Crystal record: RbK3In4Pb2Sn2 (I4mm)

This crystal was modelled from Rb2In2PbSn (P4mm) by replacing 75% of the Rb by K in an ordered pattern.

How was it computed?
The DFT code relaxed the cell in r2SCAN, with the DFT code's soft PAW datasets, plane waves to 500 eV, Gaussian smearing of 0.1 eV. A copy was also relaxed with the hybrid HSE06, PBEsol and the machine-learned potential MACE-MPA-0.

Computing times, on virtual CPUs of a shared AMD EPYC server
Method | k-points | One run
r2SCAN | 5×5×5 | 1.8 min on 1 CPU
PBEsol | 5×5×5 | 74 s on 1 CPU
r2SCAN+rVV10 | 5×5×5 | 44 s on 2 CPUs
HSE06 | 5×5×5 | 72 s on 8 CPUs
MACE-MPA-0 | n/a | under 1 s on 1 CPU
One run is the wall time to compute the 12-atom cell from scratch, at fixed geometry with those k-points, plus any analysis of its bands, orbitals and charges, which differs between methods.

HSE06 tends to make a metal's bands too wide and its moments too large, so a GGA is often nearer to measurement. The density of states is a broadened average over interpolated bands, and can be 20% or more from the value at the Fermi level itself.

Where are the atoms?
data_RbK3In4Pb2Sn2
_symmetry_space_group_name_H-M 'I4mm'
_symmetry_Int_Tables_number 107
_cell_length_a 6.94
_cell_length_b 6.94
_cell_length_c 17.37
_cell_angle_alpha 90
_cell_angle_beta 90
_cell_angle_gamma 90
loop_
_atom_site_label
_atom_site_fract_x
_atom_site_fract_y
_atom_site_fract_z
Rb1 0 0 0.0044
K1 0 0 0.497
K2 0 0.5 0.1631
In1 0.2512 0.2512 0.3319
Sn1 0 0.5 0.4357
Pb1 0 0 0.2242
Pb2 0 0 0.7212

What does the calculation predict?
Formation energy (eV/atom): r2SCAN gives −0.315, HSE06 gives −0.238, PBEsol gives −0.224, MACE-MPA-0 gives −0.216
Volume per atom (Å³): r2SCAN gives 34.86, HSE06 gives 35.18, PBEsol gives 33.93, MACE-MPA-0 gives 36.49
Bulk modulus (GPa): MACE-MPA-0 gives 16
Density of states within 0.4 eV of E_F (states/eV per atom): r2SCAN gives 0.23, HSE06 gives 0.21, PBEsol gives 0.26

It has no band gap in r2SCAN. It has none in HSE06 either. With 7×7×7 k-points in place of 5×5×5, r2SCAN gives a density of states within 0.4 eV of E_F of 0.26 states/eV per atom.

What is known of its stability?
At 0 K, r2SCAN finds no imaginary vibration at the zone centre.